Relaxed structures: Zr2TiCu

Biaxial strain was applied to Zr2TiCu in the (100) plane. Positive strain is tensile. The atoms and the rest of the lattice relaxed, so that the only stress is the imposed one.

Zr2TiCu (P4/mmm), +1% biaxial strain in the (100) plane, relaxed in r2SCAN:
{"group": "Pmmm", "cell": {"a": 3.072, "b": 3.129, "c": 7.883}, "sites": [["Cu", "1h", 0.5, 0.5, 0.5], ["Ti", "1f", 0.5, 0.5, 0], ["Zr", "2q", 0, 0, 0.266]]}

Zr2TiCu (P4/mmm), +1% biaxial strain in the (100) plane, relaxed in PBEsol:
{"group": "Pmmm", "cell": {"a": 3.035, "b": 3.093, "c": 7.804}, "sites": [["Cu", "1h", 0.5, 0.5, 0.5], ["Ti", "1f", 0.5, 0.5, 0], ["Zr", "2q", 0, 0, 0.2655]]}

Zr2TiCu (P4/mmm), +1% biaxial strain in the (100) plane, relaxed in HSE06:
{"group": "Pmmm", "cell": {"a": 3.07, "b": 3.128, "c": 7.938}, "sites": [["Cu", "1h", 0.5, 0.5, 0.5], ["Ti", "1f", 0.5, 0.5, 0], ["Zr", "2q", 0, 0, 0.2621]]}

Zr2TiCu (P4/mmm), +2% biaxial strain in the (100) plane, relaxed in r2SCAN:
{"group": "Pmmm", "cell": {"a": 3.047, "b": 3.16, "c": 7.961}, "sites": [["Cu", "1h", 0.5, 0.5, 0.5], ["Ti", "1f", 0.5, 0.5, 0], ["Zr", "2q", 0, 0, 0.266]]}

Zr2TiCu (P4/mmm), +2% biaxial strain in the (100) plane, relaxed in PBEsol:
{"group": "Pmmm", "cell": {"a": 3.01, "b": 3.123, "c": 7.882}, "sites": [["Cu", "1h", 0.5, 0.5, 0.5], ["Ti", "1f", 0.5, 0.5, 0], ["Zr", "2q", 0, 0, 0.2654]]}

Zr2TiCu (P4/mmm), +2% biaxial strain in the (100) plane, relaxed in HSE06:
{"group": "Pmmm", "cell": {"a": 3.046, "b": 3.159, "c": 8.017}, "sites": [["Cu", "1h", 0.5, 0.5, 0.5], ["Ti", "1f", 0.5, 0.5, 0], ["Zr", "2q", 0, 0, 0.2618]]}

Zr2TiCu (P4/mmm), +3% biaxial strain in the (100) plane, relaxed in r2SCAN:
{"group": "Pmmm", "cell": {"a": 3.023, "b": 3.191, "c": 8.039}, "sites": [["Cu", "1h", 0.5, 0.5, 0.5], ["Ti", "1f", 0.5, 0.5, 0], ["Zr", "2q", 0, 0, 0.266]]}

Zr2TiCu (P4/mmm), +3% biaxial strain in the (100) plane, relaxed in PBEsol:
{"group": "Pmmm", "cell": {"a": 2.986, "b": 3.154, "c": 7.959}, "sites": [["Cu", "1h", 0.5, 0.5, 0.5], ["Ti", "1f", 0.5, 0.5, 0], ["Zr", "2q", 0, 0, 0.2654]]}

Zr2TiCu (P4/mmm), +3% biaxial strain in the (100) plane, relaxed in HSE06:
{"group": "Pmmm", "cell": {"a": 3.025, "b": 3.19, "c": 8.095}, "sites": [["Cu", "1h", 0.5, 0.5, 0.5], ["Ti", "1f", 0.5, 0.5, 0], ["Zr", "2q", 0, 0, 0.2614]]}

Zr2TiCu (P4/mmm), +3% biaxial strain in the (100) plane, other dimensions held, relaxed in r2SCAN:
{"group": "Pmmm", "cell": {"a": 3.098, "b": 3.191, "c": 8.039}, "sites": [["Cu", "1h", 0.5, 0.5, 0.5], ["Ti", "1f", 0.5, 0.5, 0], ["Zr", "2q", 0, 0, 0.2659]]}

Zr2TiCu (P4/mmm), +3% biaxial strain in the (100) plane, other dimensions held, relaxed in PBEsol:
{"group": "Pmmm", "cell": {"a": 3.062, "b": 3.154, "c": 7.959}, "sites": [["Cu", "1h", 0.5, 0.5, 0.5], ["Ti", "1f", 0.5, 0.5, 0], ["Zr", "2q", 0, 0, 0.2653]]}

Zr2TiCu (P4/mmm), +3% biaxial strain in the (100) plane, other dimensions held, relaxed in HSE06:
{"group": "Pmmm", "cell": {"a": 3.097, "b": 3.19, "c": 8.095}, "sites": [["Cu", "1h", 0.5, 0.5, 0.5], ["Ti", "1f", 0.5, 0.5, 0], ["Zr", "2q", 0, 0, 0.261]]}
